Relaxed structures: TaNb2AsP2

A uniaxial stress strained TaNb2AsP2 along [100]. Positive strain is tensile. Indices refer to the conventional cell of the ordered crystal (Cm). The atoms and the rest of the lattice relaxed, so that the only stress is the imposed one.

TaNb2AsP2 (Cm), relaxed in r2SCAN (GPAW):
{"group": "Cm", "cell": {"a": 12.038, "b": 3.37, "c": 10.125, "beta": 106.28}, "sites": [["As", "2a", 0.1704, 0.5, 0.391], ["As", "2a", 0.4152, 0.5, 0.9709], ["Nb", "2a", 0.0001, 0.5, 0.169], ["Nb", "2a", 0.0021, 0.5, 0.8298], ["Nb", "2a", 0.2436, 0, 0.9146], ["Nb", "2a", 0.2535, 0, 0.5901], ["P", "2a", 0.165, 0.5, 0.0555], ["P", "2a", 0.1663, 0.5, 0.721], ["P", "2a", 0.418, 0.5, 0.3066], ["P", "2a", 0.4186, 0.5, 0.6398], ["Ta", "2a", 0.2531, 0, 0.2448], ["Ta", "2a", 0.4983, 0, 0.5017]]}

TaNb2AsP2 (Cm), -1% uniaxial strain along [100], relaxed in PBE (VASP):
{"group": "Cm", "cell": {"a": 11.908, "b": 3.388, "c": 10.177, "beta": 106.15}, "sites": [["As", "2a", 0.1714, 0.5, 0.3914], ["As", "2a", 0.4156, 0.5, 0.9719], ["Nb", "2a", 0.0015, 0.5, 0.8296], ["Nb", "2a", 0.2427, 0, 0.9133], ["Nb", "2a", 0.2531, 0, 0.5899], ["Nb", "2a", 0.5, 0, 0.1692], ["P", "2a", 0.165, 0.5, 0.0549], ["P", "2a", 0.1668, 0.5, 0.7213], ["P", "2a", 0.4187, 0.5, 0.3073], ["P", "2a", 0.4188, 0.5, 0.6409], ["Ta", "2a", 0.2529, 0, 0.2431], ["Ta", "2a", 0.4977, 0, 0.502]]}

TaNb2AsP2 (Cm), +1% uniaxial strain along [100], relaxed in PBE (VASP):
{"group": "Cm", "cell": {"a": 12.148, "b": 3.37, "c": 10.139, "beta": 106.48}, "sites": [["As", "2a", 0.1707, 0.5, 0.3915], ["As", "2a", 0.4148, 0.5, 0.9701], ["Nb", "2a", 0.0003, 0.5, 0.169], ["Nb", "2a", 0.0024, 0.5, 0.8294], ["Nb", "2a", 0.2431, 0, 0.915], ["Nb", "2a", 0.2539, 0, 0.5916], ["P", "2a", 0.1644, 0.5, 0.0553], ["P", "2a", 0.1661, 0.5, 0.7211], ["P", "2a", 0.4182, 0.5, 0.3059], ["P", "2a", 0.4185, 0.5, 0.6396], ["Ta", "2a", 0.2534, 0, 0.2448], ["Ta", "2a", 0.4983, 0, 0.5015]]}

TaNb2AsP2 (Cm), +2% uniaxial strain along [100], relaxed in PBE (VASP):
{"group": "Cm", "cell": {"a": 12.269, "b": 3.363, "c": 10.112, "beta": 106.58}, "sites": [["As", "2a", 0.1704, 0.5, 0.3915], ["As", "2a", 0.4143, 0.5, 0.9693], ["Nb", "2a", 0.0005, 0.5, 0.1689], ["Nb", "2a", 0.0028, 0.5, 0.8294], ["Nb", "2a", 0.2432, 0, 0.9157], ["Nb", "2a", 0.2543, 0, 0.5922], ["P", "2a", 0.1642, 0.5, 0.0555], ["P", "2a", 0.1659, 0.5, 0.7211], ["P", "2a", 0.4179, 0.5, 0.3054], ["P", "2a", 0.4183, 0.5, 0.639], ["Ta", "2a", 0.2537, 0, 0.2454], ["Ta", "2a", 0.4987, 0, 0.5013]]}

TaNb2AsP2 (Cm), +2% uniaxial strain along [100], relaxed in r2SCAN (GPAW):
{"group": "Cm", "cell": {"a": 12.278, "b": 3.355, "c": 10.079, "beta": 106.53}, "sites": [["As", "2a", 0.1699, 0.5, 0.391], ["As", "2a", 0.4145, 0.5, 0.9695], ["Nb", "2a", 0.0004, 0.5, 0.1688], ["Nb", "2a", 0.0028, 0.5, 0.8295], ["Nb", "2a", 0.2439, 0, 0.916], ["Nb", "2a", 0.2541, 0, 0.5915], ["P", "2a", 0.1645, 0.5, 0.0559], ["P", "2a", 0.1658, 0.5, 0.7209], ["P", "2a", 0.4175, 0.5, 0.3055], ["P", "2a", 0.4183, 0.5, 0.6387], ["Ta", "2a", 0.2536, 0, 0.2461], ["Ta", "2a", 0.4989, 0, 0.5013]]}

TaNb2AsP2 (Cm), +2% uniaxial strain along [100], other dimensions held, relaxed in PBE (VASP):
{"group": "Cm", "cell": {"a": 12.269, "b": 3.379, "c": 10.173, "beta": 106.63}, "sites": [["As", "2a", 0.1705, 0.5, 0.3915], ["As", "2a", 0.4146, 0.5, 0.9695], ["Nb", "2a", 0.0003, 0.5, 0.1689], ["Nb", "2a", 0.0027, 0.5, 0.8293], ["Nb", "2a", 0.2431, 0, 0.9155], ["Nb", "2a", 0.2541, 0, 0.5921], ["P", "2a", 0.1643, 0.5, 0.0555], ["P", "2a", 0.166, 0.5, 0.7211], ["P", "2a", 0.418, 0.5, 0.3056], ["P", "2a", 0.4185, 0.5, 0.6391], ["Ta", "2a", 0.2535, 0, 0.2453], ["Ta", "2a", 0.4985, 0, 0.5013]]}
